Relaxed structures: CaTiO3

In CaTiO3, every O atom was replaced by S or Se. Each began in the structure of CaTiO3, and the atoms and the lattice relaxed within its symmetry.

CaTiO3 (Pm-3m), unstable to distortion according to a learned potential, relaxed in r2SCAN (VASP):
{"group": "Pm-3m", "cell": {"a": 3.858}, "sites": [["Ca", "1a", 0, 0, 0], ["O", "3c", 0, 0.5, 0.5], ["Ti", "1b", 0.5, 0.5, 0.5]]}

CaTiO3 (Pm-3m), unstable to distortion according to a learned potential, relaxed in WC (Quantum ESPRESSO):
{"group": "Pm-3m", "cell": {"a": 3.847}, "sites": [["Ca", "1a", 0, 0, 0], ["O", "3c", 0, 0.5, 0.5], ["Ti", "1b", 0.5, 0.5, 0.5]]}

CaTiO3 (Pm-3m), unstable to distortion according to a learned potential, relaxed in r2SCAN+rVV10 (VASP):
{"group": "Pm-3m", "cell": {"a": 3.852}, "sites": [["Ca", "1a", 0, 0, 0], ["O", "3c", 0, 0.5, 0.5], ["Ti", "1b", 0.5, 0.5, 0.5]]}

CaTiS3 (Pm-3m), unstable to distortion according to a learned potential, relaxed in PBEsol (VASP):
{"group": "Pm-3m", "cell": {"a": 4.679}, "sites": [["Ca", "1a", 0, 0, 0], ["S", "3c", 0, 0.5, 0.5], ["Ti", "1b", 0.5, 0.5, 0.5]]}

CaTiS3 (Pm-3m), unstable to distortion according to a learned potential, relaxed in WC (Quantum ESPRESSO):
{"group": "Pm-3m", "cell": {"a": 4.684}, "sites": [["Ca", "1a", 0, 0, 0], ["S", "3c", 0, 0.5, 0.5], ["Ti", "1b", 0.5, 0.5, 0.5]]}

CaTiS3 (Pm-3m), unstable to distortion according to a learned potential, relaxed in r2SCAN+rVV10 (VASP):
{"group": "Pm-3m", "cell": {"a": 4.713}, "sites": [["Ca", "1a", 0, 0, 0], ["S", "3c", 0, 0.5, 0.5], ["Ti", "1b", 0.5, 0.5, 0.5]]}

CaTiS3 (Pm-3m), unstable to distortion according to a learned potential, relaxed in LDA (SIESTA):
{"group": "Pm-3m", "cell": {"a": 4.644}, "sites": [["Ca", "1a", 0, 0, 0], ["S", "3c", 0, 0.5, 0.5], ["Ti", "1b", 0.5, 0.5, 0.5]]}

CaTiSe3 (Pm-3m), unstable to distortion according to a learned potential, relaxed in r2SCAN (VASP):
{"group": "Pm-3m", "cell": {"a": 4.976}, "sites": [["Ca", "1a", 0, 0, 0], ["Se", "3c", 0, 0.5, 0.5], ["Ti", "1b", 0.5, 0.5, 0.5]]}

CaTiSe3 (Pm-3m), unstable to distortion according to a learned potential, relaxed in PBEsol (VASP):
{"group": "Pm-3m", "cell": {"a": 4.924}, "sites": [["Ca", "1a", 0, 0, 0], ["Se", "3c", 0, 0.5, 0.5], ["Ti", "1b", 0.5, 0.5, 0.5]]}

CaTiSe3 (Pm-3m), unstable to distortion according to a learned potential, relaxed in r2SCAN+rVV10 (VASP):
{"group": "Pm-3m", "cell": {"a": 4.959}, "sites": [["Ca", "1a", 0, 0, 0], ["Se", "3c", 0, 0.5, 0.5], ["Ti", "1b", 0.5, 0.5, 0.5]]}
